HfTiMo2N2 (Pm)

The starting structure is that of Ti2N (P4_2/mnm), with 1/2 of the Ti replaced by Mo and 1/4 of the Ti replaced by Hf in one ordered arrangement.

Structure relaxed by r2SCAN in the program VASP. Also run on that structure: the hybrid HSE06 (VASP). Relaxed separately: PBEsol (VASP) and the machine-learned potential MACE-MPA-0.

Computing times, on virtual CPUs of a shared AMD EPYC server
Method | k-points | One run
r2SCAN (VASP) | 7×12×7 | not given
r2SCAN (GPAW) | 7×12×7 | 3.6 min on 8 CPUs
PBEsol (VASP) | 7×12×7 | not given
LAK (VASP) | 7×12×7 | not given
MS-PBEl (VASP) | 7×12×7 | not given
HSE06 (VASP) | 6×10×6 | not given
HSEsol (VASP) | 6×10×6 | not given
MACE-MPA-0 | n/a | under 1 s on 1 CPU
One run is the wall time to compute the 6-atom cell from scratch, at fixed geometry with those k-points, plus any analysis of its bands, orbitals and charges, which differs between methods. HSE06 (VASP) takes its exact exchange from every second k-point along each axis. HSEsol (VASP) takes its exact exchange from every second k-point along each axis.

HSE06 tends to make a metal's bands too wide and its moments too large, so a GGA is often nearer to measurement. The density of states is a broadened average over interpolated bands, and can be 20% or more from the value at the Fermi level itself. The k-mesh alone can make changes of about 3% in the density of states, so its trend here is hardly resolved.

The crystal is monoclinic (Pm). Its primitive cell in POSCAR format:
HfTiMo2N2
1.0
-0.1096 0 -4.783
0 3.0043 0
5.3173 0 -0.0151
N Ti Mo Hf
2 1 2 1
Direct
0.5066 0.5 0.4969
0.9995 0 0.0124
0.2633 0.5 0.155
0.7433 0.5 0.8451
0.7532 0 0.3329
0.2341 0 0.6577

Method | Formation energy (eV/atom) | Volume per atom (Å³) | Bulk modulus (GPa) | Density of states at E_F (states/eV per atom)
r2SCAN | −0.981 | 12.74 | n/a | 0.43
HSE06 | n/a | n/a | n/a | 0.31
PBEsol | −1.026 | 12.48 | n/a | 0.44
MACE-MPA-0 | −0.847 | 12.73 | 230 | n/a

It has no band gap in r2SCAN, and the states at the Fermi level are mainly Mo d and Ti d. It has none in HSE06 or HSEsol either. Local-orbital LDA in the program SIESTA disagrees on the formation energy, giving −1.315 eV/atom.

At 0 K, MACE-MPA-0 finds no imaginary vibration in a supercell of 48 atoms.